Relaxed structures: TiTaSn

The outermost plane of Sn on both faces of a (001) film of TiTaSn was replaced by Al, Sb or Pb. The film has 6 atoms in its cell. They relaxed, at the in-plane lattice that an earlier step gave it.

A (001) film of TiTaSn, about 7 Å thick, relaxed in PBEsol (our DFT code):
6
Lattice="3.9509 0 0 0 3.9509 0 0 0 17.7073" pbc="T T F"
Sn 0 0 6.574
Ti 1.975 1.975 6.726
Ta 1.975 0 8.854
Ta 0 1.975 8.854
Ti 1.975 1.975 10.982
Sn 0 0 11.134

A (001) film of TiTaSn, about 7 Å thick, relaxed in vdW-DF2 (VASP):
6
Lattice="3.9509 0 0 0 3.9509 0 0 0 17.7073" pbc="T T F"
Sn 0 0 6.334
Ti 1.975 1.975 6.644
Ta 1.975 0 8.854
Ta 0 1.975 8.854
Ti 1.975 1.975 11.063
Sn 0 0 11.373

A (001) film of TiTaSn, about 7 Å thick, relaxed in r2SCAN (our DFT code):
6
Lattice="3.9509 0 0 0 3.9509 0 0 0 17.7073" pbc="T T F"
Sn 0 0 6.552
Ti 1.975 1.975 6.687
Ta 1.975 0 8.854
Ta 0 1.975 8.854
Ti 1.975 1.975 11.021
Sn 0 0 11.155

A (001) film of TiTaSn, about 7 Å thick, with Al for the outermost Sn, relaxed in PBEsol (our DFT code):
6
Lattice="3.9509 0 0 0 3.9509 0 0 0 17.5613" pbc="T T F"
Al 0 0 6.694
Ti 1.975 1.975 6.678
Ta 1.975 0 8.781
Ta 0 1.975 8.781
Al 0 0 10.867
Ti 1.975 1.975 10.883

A (001) film of TiTaSn, about 7 Å thick, with Al for the outermost Sn, relaxed in vdW-DF2 (VASP):
6
Lattice="3.9509 0 0 0 3.9509 0 0 0 17.5613" pbc="T T F"
Ti 1.975 1.975 6.535
Al 0 0 6.564
Ta 1.975 0 8.781
Ta 0 1.975 8.781
Al 0 0 10.998
Ti 1.975 1.975 11.027

A (001) film of TiTaSn, about 7 Å thick, with Al for the outermost Sn, relaxed in r2SCAN (our DFT code):
6
Lattice="3.9509 0 0 0 3.9509 0 0 0 17.5613" pbc="T T F"
Ti 1.975 1.975 6.605
Al 0 0 6.675
Ta 1.975 0 8.781
Ta 0 1.975 8.781
Al 0 0 10.886
Ti 1.975 1.975 10.956

A (001) film of TiTaSn, about 7 Å thick, with Sb for the outermost Sn, relaxed in PBEsol (our DFT code):
6
Lattice="3.9509 0 0 0 3.9509 0 0 0 17.5613" pbc="T T F"
Sb 0 0 6.547
Ti 1.975 1.975 6.69
Ta 1.975 0 8.781
Ta 0 1.975 8.781
Ti 1.975 1.975 10.871
Sb 0 0 11.014

A (001) film of TiTaSn, about 7 Å thick, with Sb for the outermost Sn, relaxed in vdW-DF2 (VASP):
6
Lattice="3.9509 0 0 0 3.9509 0 0 0 17.5613" pbc="T T F"
Sb 0 0 6.189
Ti 1.975 1.975 6.625
Ta 1.975 0 8.781
Ta 0 1.975 8.781
Ti 1.975 1.975 10.937
Sb 0 0 11.372

A (001) film of TiTaSn, about 7 Å thick, with Sb for the outermost Sn, relaxed in r2SCAN (our DFT code):
6
Lattice="3.9509 0 0 0 3.9509 0 0 0 17.5613" pbc="T T F"
Sb 0 0 6.5
Ti 1.975 1.975 6.653
Ta 1.975 0 8.781
Ta 0 1.975 8.781
Ti 1.975 1.975 10.908
Sb 0 0 11.061

A (001) film of TiTaSn, about 7 Å thick, with Pb for the outermost Sn, relaxed in PBEsol (our DFT code):
6
Lattice="3.9509 0 0 0 3.9509 0 0 0 17.5613" pbc="T T F"
Pb 0 0 6.338
Ti 1.975 1.975 6.709
Ta 1.975 0 8.781
Ta 0 1.975 8.781
Ti 1.975 1.975 10.852
Pb 0 0 11.224

A (001) film of TiTaSn, about 7 Å thick, with Pb for the outermost Sn, relaxed in vdW-DF2 (VASP):
6
Lattice="3.9509 0 0 0 3.9509 0 0 0 17.5613" pbc="T T F"
Pb 0 0 6.008
Ti 1.975 1.975 6.624
Ta 1.975 0 8.781
Ta 0 1.975 8.781
Ti 1.975 1.975 10.937
Pb 0 0 11.553

A (001) film of TiTaSn, about 7 Å thick, with Pb for the outermost Sn, relaxed in r2SCAN (our DFT code):
6
Lattice="3.9509 0 0 0 3.9509 0 0 0 17.5613" pbc="T T F"
Pb 0 0 6.317
Ti 1.975 1.975 6.665
Ta 1.975 0 8.781
Ta 0 1.975 8.781
Ti 1.975 1.975 10.896
Pb 0 0 11.244
